Relaxed structures: Ba2BiTaO6

In Ba2BiTaO6, every Bi atom was replaced by Sc or La. Each began in the structure of Ba2BiTaO6, and the atoms and the lattice relaxed within its symmetry.

Ba2ScTaO6 (P4/mmm), relaxed in LDA (VASP):
{"group": "P4/mmm", "cell": {"a": 4.063, "c": 8.229}, "sites": [["Ba", "2h", 0.5, 0.5, 0.2707], ["O", "2e", 0, 0.5, 0.5], ["O", "2f", 0, 0.5, 0], ["O", "2g", 0, 0, 0.236], ["Sc", "1b", 0, 0, 0.5], ["Ta", "1a", 0, 0, 0]]}

Ba2LaTaO6 (P4/mmm), unstable to distortion according to a learned potential, relaxed in LDA (VASP):
{"group": "P4/mmm", "cell": {"a": 4.296, "c": 8.674}, "sites": [["Ba", "2h", 0.5, 0.5, 0.2519], ["La", "1b", 0, 0, 0.5], ["O", "2e", 0, 0.5, 0.5], ["O", "2f", 0, 0.5, 0], ["O", "2g", 0, 0, 0.2196], ["Ta", "1a", 0, 0, 0]]}
